Relaxed structures: Y2Pd3RhGe4

One point defect at a time was put into Y2Pd3RhGe4: Pd-on-Ge antisite (site 2 of 3); Pd vacancy (4-fold site); Pd vacancy (5-fold site). The perfect cell has 40 atoms. Its lattice was held, and the atoms relaxed.

Y2Pd3RhGe4 (P-4m2), relaxed in r2SCAN:
{"group": "P-4m2", "cell": {"a": 4.082, "c": 10.801}, "sites": [["Ge", "1c", 0.5, 0.5, 0.5], ["Ge", "1d", 0, 0, 0.5], ["Ge", "2g", 0, 0.5, 0.8667], ["Pd", "1b", 0.5, 0.5, 0], ["Pd", "2g", 0, 0.5, 0.6411], ["Rh", "1a", 0, 0, 0], ["Y", "2g", 0, 0.5, 0.2445]]}

Y2Pd3RhGe4 (P-4m2), relaxed in PBEsol:
{"group": "P-4m2", "cell": {"a": 4.039, "c": 10.811}, "sites": [["Ge", "1c", 0.5, 0.5, 0.5], ["Ge", "1d", 0, 0, 0.5], ["Ge", "2g", 0, 0.5, 0.8659], ["Pd", "1b", 0.5, 0.5, 0], ["Pd", "2g", 0, 0.5, 0.642], ["Rh", "1a", 0, 0, 0], ["Y", "2g", 0, 0.5, 0.2424]]}

Y2Pd3RhGe4 (P-4m2), relaxed in r2SCAN+D3(BJ)-ATM:
{"group": "P-4m2", "cell": {"a": 4.063, "c": 10.797}, "sites": [["Ge", "1c", 0.5, 0.5, 0.5], ["Ge", "1d", 0, 0, 0.5], ["Ge", "2g", 0, 0.5, 0.8664], ["Pd", "1b", 0.5, 0.5, 0], ["Pd", "2g", 0, 0.5, 0.6414], ["Rh", "1a", 0, 0, 0], ["Y", "2g", 0, 0.5, 0.2444]]}

A neutral Pd-on-Ge antisite (site 2 of 3) in Y2Pd3RhGe4 (P-4m2), 40-atom cell, relaxed in r2SCAN:
{"group": "I-4m2", "cell": {"a": 8.164, "c": 21.603}, "sites": [["Ge", "2c", 0, 0.5, 0.25], ["Ge", "4e", 0, 0, 0.2491], ["Ge", "8h", 0.2333, 0.2667, 0.75], ["Ge", "8i", 0, 0.2465, 0.4311], ["Ge", "8i", 0, 0.252, 0.9372], ["Pd", "2d", 0, 0.5, 0.75], ["Pd", "8g", 0.2469, 0.2469, 0.5], ["Pd", "8i", 0, 0.2344, 0.8274], ["Pd", "8i", 0, 0.2466, 0.3168], ["Rh", "2a", 0, 0, 0], ["Rh", "2b", 0, 0, 0.5], ["Rh", "4f", 0, 0.5, 0.0027], ["Y", "8i", 0, 0.2564, 0.1248], ["Y", "8i", 0, 0.2567, 0.6263]]}

A neutral Pd-on-Ge antisite (site 2 of 3) in Y2Pd3RhGe4 (P-4m2), 40-atom cell, relaxed in PBEsol:
{"group": "I-4m2", "cell": {"a": 8.077, "c": 21.622}, "sites": [["Ge", "2b", 0, 0, 0.5], ["Ge", "4f", 0, 0.5, 0.0008], ["Ge", "8g", 0.2337, 0.2337, 0], ["Ge", "8i", 0, 0.248, 0.1865], ["Ge", "8i", 0, 0.2538, 0.6809], ["Pd", "2a", 0, 0, 0], ["Pd", "8h", 0.2471, 0.2529, 0.75], ["Pd", "8i", 0, 0.2533, 0.5675], ["Pd", "8i", 0, 0.2655, 0.0773], ["Rh", "2c", 0, 0.5, 0.25], ["Rh", "2d", 0, 0.5, 0.75], ["Rh", "4e", 0, 0, 0.2527], ["Y", "8i", 0, 0.243, 0.8758], ["Y", "8i", 0, 0.2442, 0.3735]]}

A neutral Pd-on-Ge antisite (site 2 of 3) in Y2Pd3RhGe4 (P-4m2), 40-atom cell, relaxed in r2SCAN+D3(BJ)-ATM:
{"group": "I-4m2", "cell": {"a": 8.126, "c": 21.595}, "sites": [["Ge", "2b", 0, 0, 0.5], ["Ge", "4f", 0, 0.5, 0.0008], ["Ge", "8g", 0.2337, 0.2337, 0], ["Ge", "8i", 0, 0.248, 0.1869], ["Ge", "8i", 0, 0.2536, 0.6811], ["Pd", "2a", 0, 0, 0], ["Pd", "8h", 0.247, 0.253, 0.75], ["Pd", "8i", 0, 0.2532, 0.5671], ["Pd", "8i", 0, 0.2658, 0.0774], ["Rh", "2c", 0, 0.5, 0.25], ["Rh", "2d", 0, 0.5, 0.75], ["Rh", "4e", 0, 0, 0.2526], ["Y", "8i", 0, 0.2433, 0.8763], ["Y", "8i", 0, 0.2437, 0.3746]]}

A neutral Pd vacancy (4-fold site) in Y2Pd3RhGe4 (P-4m2), 40-atom cell, relaxed in r2SCAN:
{"group": "I-4m2", "cell": {"a": 8.164, "c": 21.603}, "sites": [["Ge", "2c", 0, 0.5, 0.25], ["Ge", "2d", 0, 0.5, 0.75], ["Ge", "4e", 0, 0, 0.2476], ["Ge", "8h", 0.2471, 0.2529, 0.25], ["Ge", "8i", 0, 0.2289, 0.0589], ["Ge", "8i", 0, 0.2485, 0.567], ["Pd", "2b", 0, 0, 0.5], ["Pd", "4f", 0, 0.5, 0.0011], ["Pd", "8i", 0, 0.2477, 0.6804], ["Pd", "8i", 0, 0.2517, 0.1752], ["Rh", "8g", 0.2465, 0.2465, 0.5], ["Y", "8i", 0, 0.2517, 0.8786], ["Y", "8i", 0, 0.2552, 0.3795]]}

A neutral Pd vacancy (4-fold site) in Y2Pd3RhGe4 (P-4m2), 40-atom cell, relaxed in PBEsol:
{"group": "I-4m2", "cell": {"a": 8.077, "c": 21.622}, "sites": [["Ge", "2c", 0, 0.5, 0.25], ["Ge", "2d", 0, 0.5, 0.75], ["Ge", "4e", 0, 0, 0.2467], ["Ge", "8h", 0.2463, 0.2537, 0.25], ["Ge", "8i", 0, 0.2243, 0.0585], ["Ge", "8i", 0, 0.2492, 0.5675], ["Pd", "2b", 0, 0, 0.5], ["Pd", "4f", 0, 0.5, 0.0015], ["Pd", "8i", 0, 0.2466, 0.6803], ["Pd", "8i", 0, 0.2526, 0.1742], ["Rh", "8g", 0.2459, 0.2459, 0.5], ["Y", "8i", 0, 0.2526, 0.8788], ["Y", "8i", 0, 0.2559, 0.381]]}

A neutral Pd vacancy (4-fold site) in Y2Pd3RhGe4 (P-4m2), 40-atom cell, relaxed in r2SCAN+D3(BJ)-ATM:
{"group": "I-4m2", "cell": {"a": 8.126, "c": 21.595}, "sites": [["Ge", "2c", 0, 0.5, 0.25], ["Ge", "2d", 0, 0.5, 0.75], ["Ge", "4e", 0, 0, 0.2475], ["Ge", "8h", 0.247, 0.253, 0.25], ["Ge", "8i", 0, 0.2278, 0.0589], ["Ge", "8i", 0, 0.2487, 0.5672], ["Pd", "2b", 0, 0, 0.5], ["Pd", "4f", 0, 0.5, 0.0013], ["Pd", "8i", 0, 0.2475, 0.6803], ["Pd", "8i", 0, 0.2519, 0.1749], ["Rh", "8g", 0.2465, 0.2465, 0.5], ["Y", "8i", 0, 0.2518, 0.8785], ["Y", "8i", 0, 0.2552, 0.3796]]}

A neutral Pd vacancy (5-fold site) in Y2Pd3RhGe4 (P-4m2), 40-atom cell, relaxed in r2SCAN:
39
Lattice="0 8.1639 0 -8.1639 0 0 4.0819 4.0819 10.8014" pbc="T T T"
Ge -6.129 4.075 1.43
Ge -2.035 4.075 1.43
Ge -6.129 8.171 1.43
Ge -2.035 8.171 1.43
Y -4.082 2.041 2.676
Y 0 2.041 2.652
Y -4.082 6.123 2.656
Y 0 6.123 2.667
Pd -6.163 4.042 3.886
Pd -2.001 4.042 3.886
Pd -6.163 8.204 3.886
Pd -2.001 8.204 3.886
Ge -4.082 4.095 5.356
Ge -6.106 6.123 5.354
Ge -2.058 6.123 5.354
Ge -4.082 8.151 5.356
Ge 0 3.912 5.562
Ge 0 8.333 5.562
Ge -1.878 10.205 5.561
Ge 1.878 10.205 5.561
Pd -4.082 6.123 6.907
Pd 0 6.123 6.876
Pd -4.082 10.205 6.889
Y -2.038 4.075 8.112
Y 2.038 4.075 8.112
Y -2.038 8.171 8.112
Y 2.038 8.171 8.112
Ge -4.082 6.123 9.339
Ge 0 6.123 9.343
Ge 0 10.205 9.286
Ge -4.082 10.205 9.353
Rh -4.082 4.081 10.776
Pd -2.04 6.123 10.777
Pd 2.04 6.123 10.777
Rh -4.082 8.165 10.776
Rh 0 8.171 10.79
Pd -2.028 10.205 10.791
Pd 2.028 10.205 10.791
Rh 0 12.239 10.79

A neutral Pd vacancy (5-fold site) in Y2Pd3RhGe4 (P-4m2), 40-atom cell, relaxed in PBEsol:
39
Lattice="0 8.0774 0 -8.0774 0 0 4.0387 4.0387 10.8109" pbc="T T T"
Ge -6.063 4.034 1.44
Ge -2.015 4.034 1.44
Ge -6.063 8.083 1.44
Ge -2.015 8.083 1.44
Y -4.039 2.019 2.645
Y 0 2.019 2.632
Y 0 6.058 2.636
Y -4.039 6.058 2.652
Pd -6.104 3.994 3.882
Pd -1.974 3.994 3.882
Pd -6.104 8.122 3.882
Pd -1.974 8.122 3.882
Ge -4.039 4.032 5.356
Ge -6.063 6.058 5.356
Ge -2.014 6.058 5.356
Ge -4.039 8.084 5.356
Ge 0 3.887 5.574
Ge 0 8.229 5.574
Ge -1.876 10.097 5.569
Ge 1.876 10.097 5.569
Pd -4.039 6.058 6.898
Pd 0 6.058 6.914
Pd -4.039 10.097 6.923
Y -2.019 4.035 8.147
Y 2.019 4.035 8.147
Y -2.019 8.081 8.147
Y 2.019 8.081 8.147
Ge -4.039 6.058 9.327
Ge 0 10.097 9.253
Ge 0 6.058 9.354
Ge -4.039 10.097 9.362
Rh -4.039 4.041 10.787
Pd -2.022 6.058 10.788
Pd 2.022 6.058 10.788
Rh -4.039 8.075 10.787
Rh 0 8.092 10.795
Pd -2 10.097 10.794
Pd 2 10.097 10.794
Rh 0 12.102 10.795

A neutral Pd vacancy (5-fold site) in Y2Pd3RhGe4 (P-4m2), 40-atom cell, relaxed in r2SCAN+D3(BJ)-ATM:
39
Lattice="0 8.1258 0 -8.1258 0 0 4.0629 4.0629 10.7974" pbc="T T T"
Ge -6.1 4.056 1.433
Ge -2.026 4.056 1.433
Ge -6.1 8.133 1.433
Ge -2.026 8.133 1.433
Y 0 2.031 2.648
Y -4.063 2.031 2.675
Y -4.063 6.094 2.654
Y 0 6.094 2.665
Pd -6.136 4.021 3.882
Pd -1.989 4.021 3.882
Pd -6.136 8.167 3.882
Pd -1.989 8.167 3.882
Ge -4.063 4.079 5.353
Ge -6.075 6.094 5.352
Ge -2.051 6.094 5.352
Ge -4.063 8.11 5.353
Ge 0 3.892 5.565
Ge 0 8.297 5.565
Ge -1.867 10.157 5.564
Ge 1.867 10.157 5.564
Pd -4.063 6.094 6.915
Pd 0 6.094 6.873
Pd -4.063 10.157 6.885
Y -2.027 4.055 8.11
Y 2.027 4.055 8.11
Y -2.027 8.134 8.11
Y 2.027 8.134 8.11
Ge -4.063 6.094 9.335
Ge 0 6.094 9.334
Ge -4.063 10.157 9.343
Ge 0 10.157 9.269
Rh -4.063 4.061 10.773
Pd -2.029 6.094 10.774
Pd 2.029 6.094 10.774
Rh -4.063 8.128 10.773
Rh 0 8.134 10.785
Pd -2.017 10.157 10.785
Pd 2.017 10.157 10.785
Rh 0 12.181 10.785
